Relaxed structures: Mg2Cd2ZnTe5

One point defect at a time was put into Mg2Cd2ZnTe5: Cd vacancy (site 1 of 2); Zn-on-Cd antisite (site 1 of 2); Te vacancy (next to 1 Cd, 2 Mg and 1 Zn). The perfect cell has 30 atoms. Its lattice was held, and the atoms relaxed.

Mg2Cd2ZnTe5 (Cm), relaxed in r2SCAN (VASP):
{"group": "Cm", "cell": {"a": 15.078, "b": 4.539, "c": 11.14, "beta": 119.42}, "sites": [["Cd", "2a", 0.4019, 0, 0.5998], ["Cd", "2a", 0.4971, 0.5, 0.9989], ["Mg", "2a", 0.1016, 0.5, 0.4082], ["Mg", "2a", 0.2972, 0.5, 0.1924], ["Te", "2a", 0.0104, 0, 0.7535], ["Te", "2a", 0.1015, 0.5, 0.158], ["Te", "2a", 0.2009, 0, 0.5612], ["Te", "2a", 0.2903, 0.5, 0.9363], ["Te", "2a", 0.398, 0, 0.3422], ["Zn", "2a", 0.2011, 0, 0.7998]]}

Mg2Cd2ZnTe5 (Cm), relaxed in PBEsol (VASP):
{"group": "Cm", "cell": {"a": 14.96, "b": 4.508, "c": 11.07, "beta": 119.33}, "sites": [["Cd", "2a", 0.4027, 0, 0.6011], ["Cd", "2a", 0.4967, 0.5, 0.998], ["Mg", "2a", 0.1019, 0.5, 0.4084], ["Mg", "2a", 0.2969, 0.5, 0.1918], ["Te", "2a", 0.0106, 0, 0.7537], ["Te", "2a", 0.0998, 0.5, 0.1558], ["Te", "2a", 0.2023, 0, 0.5625], ["Te", "2a", 0.2902, 0.5, 0.935], ["Te", "2a", 0.3978, 0, 0.3439], ["Zn", "2a", 0.2012, 0, 0.7998]]}

A neutral Cd vacancy (site 1 of 2) in Mg2Cd2ZnTe5 (Cm), 30-atom cell, spin-polarized, relaxed in r2SCAN (VASP):
29
Lattice="-7.539 -6.8087 -0.004 -7.539 6.8087 -0.004 5.4777 0 -9.7" pbc="T T T"
Cd -2.066 -2.363 -9.647
Cd -2.066 2.363 -9.647
Te -1.474 -4.767 -8.317
Te -1.474 4.767 -8.317
Te -1.39 0 -8.179
Mg -6.285 -2.253 -7.851
Mg -6.285 2.253 -7.851
Mg 1.387 0 -7.791
Te -5.475 -4.512 -6.367
Te -5.469 0 -6.38
Te -5.475 4.512 -6.367
Mg -2.717 -4.54 -5.84
Mg -2.717 4.54 -5.84
Mg -2.753 0 -5.723
Te -2.047 -2.295 -4.275
Te -9.665 0 -4.279
Te -2.047 2.295 -4.275
Cd -6.847 0 -3.891
Cd -6.751 -4.629 -3.82
Cd -6.751 4.629 -3.82
Te -6.007 -2.259 -2.369
Te -6.007 2.259 -2.369
Te -13.649 0 -2.176
Zn -3.361 -2.331 -1.965
Zn -11.029 0 -1.978
Zn -3.361 2.331 -1.965
Te -2.889 0 -0.664
Te -10.329 -2.249 -0.606
Te -10.329 2.249 -0.606

A neutral Cd vacancy (site 1 of 2) in Mg2Cd2ZnTe5 (Cm), 30-atom cell, spin-polarized, relaxed in PBEsol (VASP) (doubtful):
29
Lattice="-7.4798 -6.7615 -0.0069 -7.4798 6.7615 -0.0069 5.431 0 -9.6464" pbc="T T T"
Cd -2.056 -2.358 -9.609
Cd -2.056 2.358 -9.609
Te -1.506 -4.796 -8.344
Te -1.506 4.796 -8.344
Te -1.39 0 -8.176
Mg 1.41 0 -7.866
Mg -6.265 -2.248 -7.812
Mg -6.265 2.248 -7.812
Te -5.463 -4.503 -6.325
Te -5.457 0 -6.33
Te -5.463 4.503 -6.325
Mg -2.697 -4.504 -5.831
Mg -2.697 4.504 -5.831
Mg -2.725 0 -5.704
Te -2.035 -2.279 -4.233
Te -9.61 0 -4.241
Te -2.035 2.279 -4.233
Cd -6.71 -4.609 -3.783
Cd -6.81 0 -3.85
Cd -6.71 4.609 -3.783
Te -5.964 -2.253 -2.362
Te -5.964 2.253 -2.362
Te -13.566 0 -2.104
Zn -3.334 -2.207 -1.903
Zn -10.938 0 -1.93
Zn -3.334 2.207 -1.903
Te -10.258 -2.261 -0.617
Te -2.584 0 -0.632
Te -10.258 2.261 -0.617

A neutral Zn-on-Cd antisite (site 1 of 2) in Mg2Cd2ZnTe5 (Cm), 30-atom cell, relaxed in r2SCAN (VASP):
30
Lattice="-7.539 -6.8087 -0.004 -7.539 6.8087 -0.004 5.4777 0 -9.7" pbc="T T T"
Te -1.445 -4.663 -8.26
Te -1.445 4.663 -8.26
Te -1.37 0 -8.185
Mg 1.406 0 -7.857
Mg -6.214 -2.254 -7.844
Mg -6.214 2.254 -7.844
Te -5.507 -4.53 -6.376
Te -5.475 0 -6.376
Te -5.507 4.53 -6.376
Mg -2.778 -4.555 -5.786
Mg -2.75 0 -5.75
Mg -2.778 4.555 -5.786
Te -2.095 -2.289 -4.281
Te -9.684 0 -4.253
Te -2.095 2.289 -4.281
Cd -6.852 0 -3.882
Cd -6.818 -4.549 -3.843
Cd -6.818 4.549 -3.843
Te -6.004 -2.254 -2.383
Te -6.004 2.254 -2.383
Te -13.64 0 -2.279
Zn -3.37 -2.256 -1.939
Zn -10.983 0 -1.92
Zn -3.37 2.256 -1.939
Te -10.347 -2.273 -0.612
Te -2.659 0 -0.608
Te -10.347 2.273 -0.612
Cd -7.566 -2.294 -0.006
Zn -0.031 0 -0.026
Cd -7.566 2.294 -0.006

A neutral Zn-on-Cd antisite (site 1 of 2) in Mg2Cd2ZnTe5 (Cm), 30-atom cell, relaxed in PBEsol (VASP):
30
Lattice="-7.4798 -6.7615 -0.0069 -7.4798 6.7615 -0.0069 5.431 0 -9.6464" pbc="T T T"
Te -1.452 -4.63 -8.237
Te -1.377 0 -8.16
Te -1.452 4.63 -8.237
Mg -6.172 -2.239 -7.809
Mg 1.39 0 -7.82
Mg -6.172 2.239 -7.809
Te -5.478 -4.499 -6.326
Te -5.446 0 -6.328
Te -5.478 4.499 -6.326
Mg -2.754 -4.524 -5.757
Mg -2.754 4.524 -5.757
Mg -2.727 0 -5.717
Te -2.065 -2.274 -4.246
Te -9.598 0 -4.221
Te -2.065 2.274 -4.246
Cd -6.798 0 -3.853
Cd -6.758 -4.515 -3.811
Cd -6.758 4.515 -3.811
Te -5.956 -2.237 -2.37
Te -5.956 2.237 -2.37
Te -13.533 0 -2.274
Zn -3.34 -2.239 -1.931
Zn -10.899 0 -1.913
Zn -3.34 2.239 -1.931
Te -10.262 -2.258 -0.624
Te -2.636 0 -0.619
Te -10.262 2.258 -0.624
Cd -7.508 -2.277 -0.018
Zn -0.034 0 -0.036
Cd -7.508 2.277 -0.018

A neutral Te vacancy (next to 1 Cd, 2 Mg and 1 Zn) in Mg2Cd2ZnTe5 (Cm), 30-atom cell, relaxed in r2SCAN (VASP):
29
Lattice="-7.539 -6.8087 -0.004 -7.539 6.8087 -0.004 5.4777 0 -9.7" pbc="T T T"
Cd -2.083 -2.27 -9.678
Te -1.28 -4.559 -8.183
Te -1.28 0.019 -8.183
Te -1.379 4.539 -8.149
Mg -6.142 -2.27 -7.807
Mg 1.511 0.021 -7.765
Mg -6.028 2.248 -7.769
Te -5.294 -4.476 -6.309
Te -5.294 -0.063 -6.309
Te -5.518 4.539 -6.301
Mg -2.538 -4.377 -5.695
Mg -2.538 -0.162 -5.695
Mg -2.798 4.539 -5.728
Cd -0.41 -2.27 -4.416
Te -9.598 0.049 -4.274
Te -2.059 2.221 -4.27
Cd -6.757 -4.635 -3.841
Cd -6.757 0.096 -3.841
Te -6.141 2.503 -2.562
Te -6.141 6.576 -2.562
Te -6.045 -2.27 -2.407
Zn -11.072 -0.065 -2.041
Zn -3.533 2.334 -2.037
Zn -3.677 -2.27 -1.362
Te -10.345 -2.27 -0.63
Te -2.776 0.068 -0.629
Te -10.315 2.201 -0.633
Cd -15.005 -0.016 -0.09
Cd -7.466 2.285 -0.086

A neutral Te vacancy (next to 1 Cd, 2 Mg and 1 Zn) in Mg2Cd2ZnTe5 (Cm), 30-atom cell, relaxed in PBEsol (VASP):
29
Lattice="-7.4798 -6.7615 -0.0069 -7.4798 6.7615 -0.0069 5.431 0 -9.6464" pbc="T T T"
Cd -2.065 -2.254 -9.63
Te -1.291 -4.527 -8.145
Te -1.291 0.019 -8.145
Te -1.398 4.508 -8.139
Mg -6.106 -2.254 -7.77
Mg 1.496 0.034 -7.724
Mg -5.984 2.22 -7.731
Te -5.237 -4.436 -6.256
Te -5.237 -0.072 -6.256
Te -5.5 4.508 -6.247
Mg -2.776 4.508 -5.7
Mg -2.474 -4.241 -5.615
Mg -2.474 -0.267 -5.615
Cd -0.321 -2.254 -4.321
Te -9.522 0.071 -4.268
Te -2.042 2.183 -4.261
Cd -6.712 -4.597 -3.83
Cd -6.712 0.089 -3.83
Te -6.117 2.496 -2.562
Te -6.117 6.52 -2.562
Te -6.012 -2.254 -2.401
Zn -10.987 -0.076 -2.059
Zn -3.507 2.33 -2.052
Zn -3.649 -2.254 -1.359
Te -10.243 2.169 -0.653
Te -10.261 -2.254 -0.648
Te -2.763 0.085 -0.646
Cd -7.428 2.257 -0.094
Cd -7.428 6.758 -0.094
